Relaxed structures: HfNI

One point defect at a time was put into a sheet of strained HfNI: N vacancy; Hf vacancy. The perfect cell has 24 atoms. Its lattice was held, and the atoms relaxed.

A sheet of HfNI, under -2% of biaxial strain in its plane, relaxed in PBEsol (VASP):
24
Lattice="7.1955 0 0 -3.5978 6.2315 0 0 0 19.9191" pbc="T T F"
I 0 2.077 6.484
I 3.598 2.077 6.484
I -1.799 5.193 6.484
I 1.799 5.193 6.484
Hf 1.799 1.039 8.679
Hf 5.397 1.039 8.679
Hf 0 4.154 8.679
Hf 3.598 4.154 8.679
N 0 0 9.089
N 3.598 0 9.089
N -1.799 3.116 9.089
N 1.799 3.116 9.089
N 1.799 1.039 10.83
N 5.397 1.039 10.83
N 0 4.154 10.83
N 3.598 4.154 10.83
Hf 0 0 11.24
Hf 3.598 0 11.24
Hf -1.799 3.116 11.24
Hf 1.799 3.116 11.24
I 0 2.077 13.435
I 3.598 2.077 13.435
I -1.799 5.193 13.435
I 1.799 5.193 13.435

A neutral N vacancy in a sheet of HfNI, under -2% of biaxial strain in its plane, 24-atom cell, spin-polarized, relaxed in PBEsol (VASP):
23
Lattice="7.1955 0 0 -3.5978 6.2315 0 0 0 19.9191" pbc="T T F"
I 0 2.053 6.545
I 3.598 2.077 6.471
I -1.819 5.205 6.545
I 1.819 5.205 6.545
Hf 1.804 1.042 8.697
Hf 5.391 1.042 8.697
Hf 3.598 4.148 8.697
Hf 0 4.154 8.704
N 3.598 0.033 9.072
N 1.827 3.099 9.072
N 5.368 3.099 9.072
N 1.755 1.013 10.804
N 5.441 1.013 10.804
N 0 4.154 10.826
N 3.598 4.205 10.804
Hf -1.794 3.118 11.198
Hf 1.794 3.118 11.198
Hf 0 6.226 11.198
Hf 0 0 11.316
I 0 2.086 13.438
I 3.598 2.077 13.367
I -1.791 5.189 13.438
I 1.791 5.189 13.438

A neutral Hf vacancy in a sheet of HfNI, under -2% of biaxial strain in its plane, 24-atom cell, spin-polarized, relaxed in PBEsol (VASP):
23
Lattice="7.1955 0 0 -3.5978 6.2315 0 0 0 19.9191" pbc="T T F"
I 0 2.093 6.352
I 3.598 2.077 6.413
I -1.785 5.185 6.352
I 1.785 5.185 6.352
Hf 0 4.154 8.697
Hf 1.799 1.039 8.797
Hf 5.396 1.039 8.797
Hf 3.598 4.154 8.797
N 0 0 8.899
N -1.765 3.135 9.04
N 1.765 3.135 9.04
N 0 6.193 9.04
N 1.929 1.113 10.818
N 5.267 1.113 10.818
N 3.598 4.005 10.818
N 0 4.154 10.835
Hf 3.598 0.013 11.207
Hf 1.81 3.109 11.207
Hf 5.385 3.109 11.207
I 0 2.12 13.559
I 3.598 2.077 13.613
I -1.762 5.172 13.559
I 1.762 5.172 13.559
